Ce2AgAuSn2 (P3m1)

Ce2AgAuSn2 was derived from CeAgGe (P63mc) by making a 1 + 1 superlattice of Ag and Au (0001) planes, then replacing Ge by Sn.

VASP relaxed the cell in PBEsol, with PBE PAW potentials (Ag, Sn_d, Ce, Au), a 500 eV cutoff, Gaussian smearing of 0.1 eV. That geometry also served for the hybrid HSE06 (VASP). A copy was also relaxed with the machine-learned potential MACE-MPA-0.

Computing times, on virtual CPUs of a shared Intel Xeon server
Method | k-points | One run
PBEsol (VASP) | 10×10×5 | 2.6 min on 8 CPUs
r2SCAN (VASP) | 10×10×5 | 6.4 min on 16 CPUs
HSE06 (VASP) | 8×8×4 | 68 min on 16 CPUs
MACE-MPA-0 | n/a | under 1 s on 1 CPU
One run is the wall time to compute the 6-atom cell from scratch, at fixed geometry with those k-points, plus any analysis of its bands, orbitals and charges, which differs between methods. HSE06 (VASP) takes its exact exchange from every second k-point along each axis.

HSE06 tends to make a metal's bands too wide and its moments too large, so a GGA is often nearer to measurement. The spins were started parallel, and another order may lie lower.

data_Ce2AgAuSn2
_symmetry_space_group_name_H-M 'P3m1'
_symmetry_Int_Tables_number 156
_cell_length_a 4.752
_cell_length_b 4.752
_cell_length_c 7.367
_cell_angle_alpha 90
_cell_angle_beta 90
_cell_angle_gamma 120
loop_
_atom_site_label
_atom_site_fract_x
_atom_site_fract_y
_atom_site_fract_z
Sn1 0.3333 0.6667 0.7964
Sn2 0.6667 0.3333 0.3009
Au1 0.3333 0.6667 0.2111
Ag1 0.6667 0.3333 0.7224
Ce1 0 0 0.027
Ce2 0 0 0.5223

Property | PBEsol | HSE06 | MACE-MPA-0
Formation energy (eV/atom) | −0.597 | n/a | −0.608
Spin moment per atom (μB) | 0.33 | 0.34 | n/a
Volume per atom (Å³) | 24.01 | n/a | 25.27
Bulk modulus (GPa) | n/a | n/a | 66

It has no band gap in PBEsol, and the states at the Fermi level are mainly Ce f. It has none in HSE06 either. r2SCAN-L in the program VASP has no result, as it failed a test of convergence.

At 0 K, MACE-MPA-0 finds no imaginary vibration in a supercell of 48 atoms.